Relaxed structures: YP

In YP, every P atom was replaced by As or Sb. Each began in the structure of YP, and the atoms and the lattice relaxed within its symmetry.

YP (Fm-3m), relaxed in PBE (VASP):
{"group": "Fm-3m", "cell": {"a": 5.669}, "sites": [["P", "4b", 0, 0, 0.5], ["Y", "4a", 0, 0, 0]]}

YP (Fm-3m), relaxed in LDA (ABINIT):
{"group": "Fm-3m", "cell": {"a": 5.558}, "sites": [["P", "4b", 0, 0, 0.5], ["Y", "4a", 0, 0, 0]]}

YAs (Fm-3m), relaxed in PBE (VASP):
{"group": "Fm-3m", "cell": {"a": 5.826}, "sites": [["As", "4b", 0, 0, 0.5], ["Y", "4a", 0, 0, 0]]}

YAs (Fm-3m), relaxed in LDA (ABINIT):
{"group": "Fm-3m", "cell": {"a": 5.697}, "sites": [["As", "4b", 0, 0, 0.5], ["Y", "4a", 0, 0, 0]]}

YSb (Fm-3m), relaxed in PBE (VASP):
{"group": "Fm-3m", "cell": {"a": 6.204}, "sites": [["Sb", "4b", 0, 0, 0.5], ["Y", "4a", 0, 0, 0]]}

YSb (Fm-3m), relaxed in LDA (ABINIT):
{"group": "Fm-3m", "cell": {"a": 6.06}, "sites": [["Sb", "4b", 0, 0, 0.5], ["Y", "4a", 0, 0, 0]]}

YAs (Fm-3m), held on the lattice of YP, relaxed in PBE (VASP):
{"group": "Fm-3m", "cell": {"a": 5.669}, "sites": [["As", "4b", 0, 0, 0.5], ["Y", "4a", 0, 0, 0]]}

YAs (Fm-3m), held on the lattice of YP, relaxed in LDA (ABINIT):
{"group": "Fm-3m", "cell": {"a": 5.558}, "sites": [["As", "4b", 0, 0, 0.5], ["Y", "4a", 0, 0, 0]]}

YAs (Fm-3m), held on the lattice of YP, relaxed in r2SCAN (GPAW):
{"group": "Fm-3m", "cell": {"a": 5.68}, "sites": [["As", "4b", 0, 0, 0.5], ["Y", "4a", 0, 0, 0]]}
